Computed properties of Al2AsSb (F-43m)

This crystal was built from Al2AsSb (P-4m2; itself made from AlAs by substitution) by rearranging the As and Sb atoms into a pattern of space group Imm2.

VASP relaxed the cell in PBEsol, with PBE PAW potentials (Al, As, Sb), a 370 eV cutoff, Gaussian smearing of 0.02 eV. That geometry also served for the hybrid HSE06 (VASP). A copy was also relaxed with the machine-learned potential MACE-MPA-0.

Computing times, on virtual CPUs of a shared server
Method | k-points | One run
PBEsol (VASP) | 4×4×4 | 2.6 min on 1 CPU
r2SCAN+D3(BJ) (VASP) | 4×4×4 | 3.5 min on 4 CPUs
HSE06 (VASP) | 2×2×2 | 9.2 min on 1 CPU
MACE-MPA-0 | n/a | under 1 s on 1 CPU
One run is the wall time to compute the 16-atom cell from scratch, at fixed geometry with those k-points, plus any analysis of its bands, orbitals and charges, which differs between methods.

{"space_group": "F-43m (No. 216)", "abc_angstrom": [11.857, 11.857, 11.857], "angles": [90, 90, 90], "sites": [["Al", "24g", 0.0109, 0.25, 0.75], ["Al", "4a", 0, 0, 0], ["Al", "4b", 0, 0, 0.5], ["As", "16e", 0.1248, 0.1248, 0.8752], ["Sb", "16e", 0.126, 0.126, 0.374]]}

Property | Method and value
Band gap (eV) | PBEsol gives 0.45, HSE06 gives 1.24
Formation energy (eV/atom) | PBEsol gives −0.233, MACE-MPA-0 gives −0.293
Volume per atom (Å³) | PBEsol gives 26.05, MACE-MPA-0 gives 26.37
Bulk modulus (GPa) | PBEsol gives 61, MACE-MPA-0 gives 61
Harmonic-mean electron mass (m_e) | PBEsol gives 0.094
Harmonic-mean hole mass (m_e) | PBEsol gives 0.19

In PBEsol the gap is direct in this ordered cell; the valence edge is mainly Sb p; the conduction edge is mainly Al s and As s.

At 0 K, PBEsol finds no imaginary vibration at the zone centre. In PBEsol another ordering, of space group P-4m2, lies 7 meV/atom lower.